Computed properties of ZrFe6SiGe5 (P-6m2)

ZrFe6SiGe5 was modelled from ZrFe6Ge6 (P6/mmm) by replacing 16.7% of the Ge by Si in an ordered pattern.

Method
The geometry is from PBEsol (GPAW, 550 eV cutoff) under symmetry constraints. Single-point runs followed with LDA (VASP). Values from the machine-learned potential MACE-MPA-0 follow a separate relaxation.

Computing times, on virtual CPUs of a shared Intel Xeon server
Method | k-points | One run
PBEsol (GPAW) | 7×7×4 | 93 s on 8 CPUs
LDA (VASP) | 7×7×4 | not given
TPSS (VASP) | 7×7×4 | not given
MACE-MPA-0 | n/a | under 1 s on 1 CPU
One run is the wall time to compute the 13-atom cell from scratch, at fixed geometry with those k-points, plus any analysis of its bands, orbitals and charges, which differs between methods.

The density of states is a broadened average over interpolated bands, and can be 20% or more from the value at the Fermi level itself. The spins were started parallel, and another order may lie lower.

Properties
Property | PBEsol | MACE-MPA-0 | LDA
Formation energy (eV/atom) | −0.398 | −0.307 | n/a
Spin moment per atom (μB) | 0.61 | n/a | 0.53
Volume per atom (Å³) | 12.92 | 13.58 | n/a
Bulk modulus (GPa) | n/a | 149 | n/a
Density of states within 0.4 eV of E_F (states/eV per atom) | 0.96 | n/a | 1.02

It has no band gap in PBEsol, and the states at the Fermi level are mainly Fe d.

Stability
At 0 K, MACE-MPA-0 finds no imaginary vibration in a supercell of 52 atoms. Its PBEsol energy of mixing from ZrFe6Ge6 and ZrFe6Si6 in the P6/mmm structure is −9 meV/atom.

Structure
The crystal is hexagonal, P-6m2 (No. 187), with a = 4.952 Å, c = 7.912 Å. Its sites are Fe 6n (0.5012, 0.0024, 0.246); Si 1e (2/3, 1/3, 0); Ge 1c (1/3, 2/3, 0), 2g (0, 0, 0.341), 1d (1/3, 2/3, 1/2), 1f (2/3, 1/3, 1/2); Zr 1a (0, 0, 0).